Relaxed structures: Ti3Co2Al3

One point defect at a time was put into Ti3Co2Al3: Ti-on-Al antisite; Ti vacancy; Ti-on-Co antisite. The perfect cell has 24 atoms. Its lattice was held, and the atoms relaxed.

A neutral Ti-on-Al antisite in Ti3Co2Al3 (P-62m), 24-atom cell, relaxed in r2SCAN:
{"group": "Amm2", "cell": {"a": 8.843, "b": 11.665, "c": 6.735}, "sites": [["Al", "4c", 0.3334, 0, 0.7628], ["Al", "4d", 0, 0.1202, 0.1181], ["Al", "8f", 0.3326, 0.116, 0.1139], ["Co", "4d", 0, 0.1637, 0.5042], ["Co", "8f", 0.3337, 0.1669, 0.5008], ["Ti", "2a", 0, 0, 0.7747], ["Ti", "2b", 0.5, 0, 0.4152], ["Ti", "4c", 0.1683, 0, 0.4198], ["Ti", "4e", 0.5, 0.213, 0.7913], ["Ti", "8f", 0.1682, 0.2119, 0.7898]]}

A neutral Ti-on-Al antisite in Ti3Co2Al3 (P-62m), 24-atom cell, relaxed in PBEsol:
{"group": "Amm2", "cell": {"a": 8.831, "b": 11.597, "c": 6.695}, "sites": [["Al", "4c", 0.3331, 0, 0.7623], ["Al", "4d", 0, 0.1202, 0.1183], ["Al", "8f", 0.3329, 0.1165, 0.1147], ["Co", "4d", 0, 0.1635, 0.504], ["Co", "8f", 0.3332, 0.167, 0.5005], ["Ti", "2a", 0, 0, 0.7725], ["Ti", "2b", 0.5, 0, 0.4155], ["Ti", "4c", 0.1684, 0, 0.4194], ["Ti", "4e", 0.5, 0.2127, 0.7914], ["Ti", "8f", 0.1685, 0.2115, 0.79]]}

A neutral Ti vacancy in Ti3Co2Al3 (P-62m), 24-atom cell, relaxed in r2SCAN:
{"group": "Amm2", "cell": {"a": 8.843, "b": 11.665, "c": 6.735}, "sites": [["Al", "2b", 0.5, 0, 0.7638], ["Al", "4c", 0.1575, 0, 0.757], ["Al", "4e", 0.5, 0.1171, 0.1142], ["Al", "8f", 0.1653, 0.1161, 0.1197], ["Co", "4e", 0.5, 0.1649, 0.5], ["Co", "8f", 0.1662, 0.1668, 0.503], ["Ti", "4c", 0.3293, 0, 0.4193], ["Ti", "4d", 0, 0.2129, 0.797], ["Ti", "8f", 0.3319, 0.2127, 0.7873]]}

A neutral Ti vacancy in Ti3Co2Al3 (P-62m), 24-atom cell, relaxed in PBEsol:
{"group": "Amm2", "cell": {"a": 8.831, "b": 11.597, "c": 6.695}, "sites": [["Al", "2b", 0.5, 0, 0.7631], ["Al", "4c", 0.1571, 0, 0.755], ["Al", "4e", 0.5, 0.1175, 0.1147], ["Al", "8f", 0.1645, 0.1163, 0.1207], ["Co", "4e", 0.5, 0.1652, 0.4999], ["Co", "8f", 0.1656, 0.1669, 0.5027], ["Ti", "4c", 0.3298, 0, 0.4189], ["Ti", "4d", 0, 0.2123, 0.7971], ["Ti", "8f", 0.3318, 0.2124, 0.7876]]}

A neutral Ti-on-Co antisite in Ti3Co2Al3 (P-62m), 24-atom cell, relaxed in r2SCAN:
{"group": "P-6", "cell": {"a": 6.735, "c": 8.843}, "sites": [["Al", "3j", 0.0034, 0.2335, 0], ["Al", "6l", 0.2354, 0.003, 0.3354], ["Co", "1c", "1/3", "2/3", 0], ["Co", "2h", "1/3", "2/3", 0.3358], ["Co", "2i", "2/3", "1/3", 0.3402], ["Ti", "1e", "2/3", "1/3", 0], ["Ti", "3k", 0.4189, 0.4181, 0.5], ["Ti", "6l", 0.0106, 0.5869, 0.1729]]}

A neutral Ti-on-Co antisite in Ti3Co2Al3 (P-62m), 24-atom cell, relaxed in PBEsol:
{"group": "P-6", "cell": {"a": 6.695, "c": 8.831}, "sites": [["Al", "3j", 0.005, 0.2347, 0], ["Al", "6l", 0.2361, 0.0029, 0.3354], ["Co", "1c", "1/3", "2/3", 0], ["Co", "2h", "1/3", "2/3", 0.3351], ["Co", "2i", "2/3", "1/3", 0.3405], ["Ti", "1e", "2/3", "1/3", 0], ["Ti", "3k", 0.4184, 0.418, 0.5], ["Ti", "6l", 0.0097, 0.5864, 0.1731]]}
